RbKP6 (P4/mcc)

RbKP6 was derived from KN3 (I4/mcm) by replacing 50% of the K by Rb in an ordered pattern, then replacing N by P, then rearranging the Rb and K atoms into a pattern of space group P4/mcc.

HSE06: hybrid DFT (VASP), gave the structure
G0W0@r2SCAN: many-body GW (VASP), at the HSE06 geometry
r2SCAN: meta-GGA DFT (VASP), relaxed for itself
PET-MAD-S 1.6: machine-learned potential, relaxed for itself

Computing times, on virtual CPUs of a shared AMD EPYC server
Method | k-points | One run
HSE06 (VASP) | 2×2×2 | not given
r2SCAN (VASP) | 4×4×3 | not given
MS2 (VASP) | 4×4×3 | not given
MGGAC (VASP) | 4×4×3 | not given
B3LYP (Quantum ESPRESSO) | 2×2×2 | 3.2 min on 16 CPUs
G0W0@r2SCAN (VASP) | 2×2×2 | not given
evGW@r2SCAN (VASP) | 2×2×1 | not given
PET-MAD-S 1.6 | n/a | under 1 s on 1 CPU
One run is the wall time to compute the 16-atom cell from scratch, at fixed geometry with those k-points, plus any analysis of its bands, orbitals and charges, which differs between methods. Semilocal runs correct the energies, forces and stresses of HSE06 (VASP) for a coarse k-mesh, and a single run's time leaves them out.

The G0W0@r2SCAN gap is rough, as its basis and k-mesh aren't fully converged. The formation energy's elemental references include orthorhombic P. The HSE06 k-mesh is coarse, which can put its gap about 0.05 eV off.

Tetragonal, P4/mcc (No. 124), with a = 7.781 Å, c = 8.876 Å
P 4e (0, 1/2, 0), 8m (0.182, 0.330, 0)
Rb 2a (0, 0, 1/4)
K 2c (1/2, 1/2, 1/4)

K has 8 P at 3.57 Å.

Property | Method and value
Band gap (eV) | HSE06 gives 1.71, G0W0@r2SCAN gives 2.58, r2SCAN gives 1.31
Formation energy (eV/atom) | HSE06 gives 0.117, r2SCAN gives 0.010, PET-MAD-S 1.6 gives 0.048
Volume per atom (Å³) | HSE06 gives 33.59, r2SCAN gives 32.41, PET-MAD-S 1.6 gives 32.63
Bulk modulus (GPa) | PET-MAD-S 1.6 gives 9
Harmonic-mean electron mass (m_e) | r2SCAN gives 0.534

In HSE06 the gap is indirect; the valence edge is mainly P p; the conduction edge is mainly P p. evGW@r2SCAN tends to overestimate gaps. The self-consistent evGW@r2SCAN in the program VASP gives a band gap of 2.88 eV. PBEsol in the program GPAW disagrees on the band gap, giving 0.63 eV.

At 0 K, PET-MAD-S 1.6 finds no imaginary vibration at the zone centre. In HSE06 it is unstable against its elements.